Relaxed structures: Mn3Sn

Biaxial strain was applied to Mn3Sn in the (001) plane. Positive strain is tensile. The atoms and the rest of the lattice relaxed, so that the only stress is the imposed one.

Mn3Sn (I4/mmm), +1.2% biaxial strain in the (001) plane, spin-polarized, relaxed in PBEsol (VASP):
{"group": "I4/mmm", "cell": {"a": 3.909, "c": 7.218}, "sites": [["Mn", "2b", 0, 0, 0.5], ["Mn", "4d", 0, 0.5, 0.25], ["Sn", "2a", 0, 0, 0]]}

Mn3Sn (I4/mmm), +2.4% biaxial strain in the (001) plane, spin-polarized, relaxed in PBEsol (VASP):
{"group": "I4/mmm", "cell": {"a": 3.956, "c": 7.125}, "sites": [["Mn", "2b", 0, 0, 0.5], ["Mn", "4d", 0, 0.5, 0.25], ["Sn", "2a", 0, 0, 0]]}

Mn3Sn (I4/mmm), +3.6% biaxial strain in the (001) plane, spin-polarized, relaxed in PBEsol (VASP):
{"group": "I4/mmm", "cell": {"a": 4.002, "c": 7.024}, "sites": [["Mn", "2b", 0, 0, 0.5], ["Mn", "4d", 0, 0.5, 0.25], ["Sn", "2a", 0, 0, 0]]}

Mn3Sn (I4/mmm), +3.6% biaxial strain in the (001) plane, other dimensions held, spin-polarized, relaxed in PBEsol (VASP):
{"group": "I4/mmm", "cell": {"a": 4.002, "c": 7.308}, "sites": [["Mn", "2b", 0, 0, 0.5], ["Mn", "4d", 0, 0.5, 0.25], ["Sn", "2a", 0, 0, 0]]}
